Relaxed structures: Ca5B3O9F

In Ca5B3O9F, every Ca atom was replaced by Mg, Sr or Ba. Each began in the structure of Ca5B3O9F, and the atoms and the lattice relaxed within its symmetry.

Mg5B3O9F (Cm), relaxed in PBEsol (VASP):
{"group": "Cm", "cell": {"a": 7.493, "b": 15.468, "c": 3.064, "beta": 99.06}, "sites": [["B", "2a", 0.1473, 0.5, 0.3237], ["B", "4b", 0.0804, 0.1969, 0.956], ["F", "2a", 0.2012, 0, 0.6173], ["Mg", "2a", 0.4998, 0.5, 0.9887], ["Mg", "4b", 0.2504, 0.3272, 0.3551], ["Mg", "4b", 0.3921, 0.1216, 0.7156], ["O", "2a", 0.3313, 0.5, 0.4174], ["O", "4b", 0.0543, 0.423, 0.2762], ["O", "4b", 0.0769, 0.2792, 0.7769], ["O", "4b", 0.245, 0.1682, 0.1704], ["O", "4b", 0.4281, 0.3543, 0.9233]]}

Sr5B3O9F (Cm), relaxed in PBEsol (VASP):
{"group": "Cm", "cell": {"a": 8.466, "b": 16.659, "c": 3.801, "beta": 101.54}, "sites": [["B", "2a", 0.1439, 0.5, 0.3269], ["B", "4b", 0.0803, 0.1953, 0.9523], ["F", "2a", 0.1996, 0, 0.6045], ["O", "2a", 0.311, 0.5, 0.4129], ["O", "4b", 0.0594, 0.4278, 0.2829], ["O", "4b", 0.0663, 0.2676, 0.7657], ["O", "4b", 0.2309, 0.1727, 0.1454], ["O", "4b", 0.4466, 0.3531, 0.948], ["Sr", "2a", 0.4994, 0.5, 0.0056], ["Sr", "4b", 0.2699, 0.3207, 0.3708], ["Sr", "4b", 0.3867, 0.1174, 0.7068]]}

Ba5B3O9F (Cm), relaxed in PBEsol (VASP):
{"group": "Cm", "cell": {"a": 8.817, "b": 17.306, "c": 4.103, "beta": 102.3}, "sites": [["B", "2a", 0.1423, 0.5, 0.3259], ["B", "4b", 0.081, 0.1944, 0.9529], ["Ba", "2a", 0.4995, 0.5, 0.0073], ["Ba", "4b", 0.2752, 0.3208, 0.3733], ["Ba", "4b", 0.3868, 0.118, 0.7057], ["F", "2a", 0.1938, 0, 0.601], ["O", "2a", 0.3042, 0.5, 0.4069], ["O", "4b", 0.0608, 0.4303, 0.2844], ["O", "4b", 0.0685, 0.263, 0.7717], ["O", "4b", 0.225, 0.1711, 0.1372], ["O", "4b", 0.4498, 0.3505, 0.9512]]}

Sr5B3O9F (Cm), held on the lattice of Ca5B3O9F, relaxed in r2SCAN (VASP):
{"group": "Cm", "cell": {"a": 8.145, "b": 16.078, "c": 3.541, "beta": 100.75}, "sites": [["B", "2a", 0.1552, 0.5, 0.3371], ["B", "4b", 0.0721, 0.1903, 0.9407], ["F", "2a", 0.2127, 0, 0.6221], ["O", "2a", 0.3222, 0.5, 0.4467], ["O", "4b", 0.0551, 0.2632, 0.7367], ["O", "4b", 0.0668, 0.4271, 0.2799], ["O", "4b", 0.2251, 0.1676, 0.1416], ["O", "4b", 0.4371, 0.3584, 0.948], ["Sr", "2a", 0.0154, 0, 0.0367], ["Sr", "4b", 0.2664, 0.3156, 0.3709], ["Sr", "4b", 0.3917, 0.115, 0.7079]]}

Sr5B3O9F (Cm), held on the lattice of Ca5B3O9F, relaxed in PBEsol (VASP):
{"group": "Cm", "cell": {"a": 8.109, "b": 16.02, "c": 3.52, "beta": 100.6}, "sites": [["B", "2a", 0.1553, 0.5, 0.338], ["B", "4b", 0.072, 0.1906, 0.9406], ["F", "2a", 0.213, 0, 0.6199], ["O", "2a", 0.3236, 0.5, 0.447], ["O", "4b", 0.0547, 0.2638, 0.7346], ["O", "4b", 0.0664, 0.4266, 0.2813], ["O", "4b", 0.2259, 0.168, 0.1448], ["O", "4b", 0.4363, 0.359, 0.9457], ["Sr", "2a", 0.0154, 0, 0.0356], ["Sr", "4b", 0.2665, 0.3155, 0.3697], ["Sr", "4b", 0.3915, 0.115, 0.71]]}
